Relaxed structures: MgZn3O4

Biaxial strain was applied to MgZn3O4 in the (100) plane. Positive strain is tensile. The atoms and the rest of the lattice relaxed, so that the only stress is the imposed one.

MgZn3O4 (I-42m), -3% biaxial strain in the (100) plane, relaxed in PBE:
{"group": "I222", "cell": {"a": 4.476, "b": 4.806, "c": 8.949}, "sites": [["Mg", "2a", 0, 0, 0], ["O", "8k", 0.2487, 0.2481, 0.1241], ["Zn", "2c", 0, 0, 0.5], ["Zn", "4j", 0, 0.5, 0.2492]]}

MgZn3O4 (I-42m), -1.5% biaxial strain in the (100) plane, relaxed in PBE:
{"group": "I222", "cell": {"a": 4.545, "b": 4.712, "c": 9.087}, "sites": [["Mg", "2a", 0, 0, 0], ["O", "8k", 0.2485, 0.2483, 0.1242], ["Zn", "2c", 0, 0, 0.5], ["Zn", "4j", 0, 0.5, 0.2496]]}

MgZn3O4 (I-42m), +1.5% biaxial strain in the (100) plane, relaxed in PBE:
{"group": "I222", "cell": {"a": 4.51, "b": 4.683, "c": 9.364}, "sites": [["Mg", "2a", 0, 0, 0], ["O", "8k", 0.2486, 0.2484, 0.8758], ["Zn", "2c", 0, 0, 0.5], ["Zn", "4j", 0, 0.5, 0.2496]]}

MgZn3O4 (I-42m), +3% biaxial strain in the (100) plane, relaxed in PBE:
{"group": "I222", "cell": {"a": 4.401, "b": 4.752, "c": 9.503}, "sites": [["Mg", "2a", 0, 0, 0], ["O", "8k", 0.2487, 0.2483, 0.8758], ["Zn", "2c", 0, 0, 0.5], ["Zn", "4j", 0, 0.5, 0.2493]]}

MgZn3O4 (I-42m), +3% biaxial strain in the (100) plane, other dimensions held, relaxed in PBE:
{"group": "I222", "cell": {"a": 4.614, "b": 4.752, "c": 9.503}, "sites": [["Mg", "2a", 0, 0, 0], ["O", "8k", 0.2489, 0.2487, 0.8757], ["Zn", "2c", 0, 0, 0.5], ["Zn", "4j", 0, 0.5, 0.2497]]}
